NaCr4F13 (I-4)

The starting structure is that of KSb4F13 (I-4), with Sb replaced by Cr, and K replaced by Na.

VASP relaxed the atoms and the lattice in PBE+U, with PBE PAW potentials (F, Na_pv, Cr_pv), a 520 eV cutoff, Gaussian smearing of 0.05 eV, U = 3.7 eV on Cr d and 5×5×5 k-points along the computed cell's own vectors. r2SCAN was run once at that geometry, with no U, from the same starting spins. Its potential for Cr has the 3p shell in the core. The spins are collinear and spin–orbit coupling is left out, so no moment has an orbital part. An atom's moment is the part within a sphere round it, so the atoms' moments needn't add up to the cell's. In a test, such moments on V to Ni lay typically 0.2 to 0.4 μB from measured ordered moments. In a test, a search of spin orders like the one below ended with antiparallel spins for three in four known antiferromagnets, and with parallel ones for seven in eight ferromagnets.

Computing times, on virtual CPUs of a shared server
Method | k-points | Work | Runs | Total CPU time
PBE+U (VASP) | 5×5×5 | 1 cell of 18 atoms, relaxed | 6 | 4.3 h
r2SCAN (VASP) | 5×5×5 | 1 cell of 18 atoms, fixed geometry | 1 | 1.9 h
A total includes any relaxation, mostly from another method's geometry, and further runs for band edges, spin states, other properties or references, whose cells and meshes can differ.

A machine-learned potential finds that the relaxed structure, once disturbed, distorts and gains about 50 meV per atom or more. The atoms moved far, or the cell changed much in shape, as it relaxed. So its bonds may not be those of the starting structure. The PBE+U formation energy is against the pure elements, each relaxed by the same method but with no U on Cr. It includes the fitted corrections of Wang et al. (2021) that the Materials Project uses: −0.462 eV for each F and −1.999 eV for each Cr. In a test on known compounds, such values lay typically 0.05 eV per atom from measured enthalpies, and over 0.18 in one case of ten. It doesn't show whether the crystal is stable against other compounds.

The crystal is tetragonal (I-4). Its 18-atom cell in POSCAR format:
NaCr4F13
1.0
-4.5673 4.5673 2.4878
4.5673 -4.5673 2.4878
4.5673 4.5673 -2.4878
F Na Cr
13 1 4
Direct
0.211 0.5822 0.1436
0.9326 0.789 0.3711
0.4178 0.5614 0.6289
0.4386 0.0674 0.8564
0.9796 0.7374 0.0038
0.25 0.75 0.5
0.994 0.4215 0.7547
0.7608 0.006 0.4275
0.5785 0.3332 0.5725
0.6668 0.2392 0.2453
0.7337 0.9759 0.9962
0.2626 0.2663 0.2422
0.0241 0.0204 0.7578
0.5 0.5 0
0.7077 0.9794 0.6965
0.9888 0.2923 0.2718
0.0206 0.7171 0.7282
0.2829 0.0112 0.3035

Spin moments in μB, in the same order of atoms:
PBE+U: −0.01 0.01 0.01 −0.01 0.00 0.00 0.01 −0.01 −0.01 0.01 0.00 0.00 0.00 0.00 2.90 −2.90 −2.90 2.90
r2SCAN: −0.02 0.02 0.02 −0.02 0.00 0.00 0.01 −0.01 −0.01 0.01 0.00 0.00 0.00 0.00 2.85 −2.85 −2.85 2.85

Property | Method and value
Net spin moment of the 18-atom cell | PBE+U gives 0.00 μB, r2SCAN gives 0.00 μB
Formation energy | PBE+U gives −2.836 eV/atom
Volume | PBE+U gives 11.53 Å³ per atom

In PBE+U the state given has antiparallel spins that cancel, and a gap at the computed k-points. Its spins started with sizes of 4 μB on Cr. The crystal was first relaxed from a start with parallel spins, and two other patterns of signs were then tried at that geometry. The lower lay 7 meV per atom of Cr below the first state, so it was relaxed in its turn and is the one given. The first had parallel spins, with a net moment of 12.00 μB for this cell. So small a difference leaves the true order open. The relaxation kept the symmetry of the atoms and their starting spins. Any distortions of under 0.02 Å were then averaged out.